In2BAsSb2 (P3m1)

In2BAsSb2 was derived from In2GaAsSb2 (P3m1; itself made from InSb by substitution) by replacing Ga by B.

Method
VASP relaxed the cell in PBE, with PBE PAW potentials (B, As, In_d, Sb), a 520 eV cutoff, Gaussian smearing of 0.02 eV. A copy was also relaxed with the machine-learned potential PET-OMat-S, r2SCAN+D3(BJ) (GPAW) and LDA (GPAW).

Computing times, on virtual CPUs of a shared server
Method | k-points | One run
PBE (VASP) | 6×6×2 | not given
LDA (GPAW) | 6×6×2 | 2 min on 2 CPUs
r2SCAN+D3(BJ) (GPAW) | 6×6×2 | 3.3 min on 4 CPUs
HSE06 (PySCF) | 3×3×1 | not given
PET-OMat-S | n/a | under 1 s on 1 CPU
One run is the wall time to compute the 6-atom cell from scratch, at fixed geometry with those k-points, plus any analysis of its bands, orbitals and charges, which differs between methods.

Properties
Property | Method and value
Formation energy (eV/atom) | PBE gives 0.200, PET-OMat-S gives 0.197, r2SCAN+D3(BJ) gives 0.108, LDA gives 0.211
Volume per atom (Å³) | PBE gives 27.96, PET-OMat-S gives 27.81, r2SCAN+D3(BJ) gives 26.60, LDA gives 25.75
Bulk modulus (GPa) | PET-OMat-S gives 48
Highest TO phonon at Γ (cm⁻¹) | PBE gives 569, PET-OMat-S gives 558

It has no band gap in PBE.

Stability
At 0 K, local-orbital PBE in the program SIESTA finds no imaginary vibration at the zone centre. In PBE it is unstable against its elements.

Structure
data_In2BAsSb2
_symmetry_space_group_name_H-M 'P3m1'
_symmetry_Int_Tables_number 156
_cell_length_a 4.254
_cell_length_b 4.254
_cell_length_c 10.704
_cell_angle_alpha 90
_cell_angle_beta 90
_cell_angle_gamma 120
loop_
_atom_site_label
_atom_site_fract_x
_atom_site_fract_y
_atom_site_fract_z
B1 0.6667 0.3333 0.3513
As1 0.6667 0.3333 0.5465
In1 0 0 0.0223
In2 0.3333 0.6667 0.6383
Sb1 0 0 0.2881
Sb2 0.3333 0.6667 0.9035

B has 1 As at 2.09 and 3 Sb at 2.55 Å.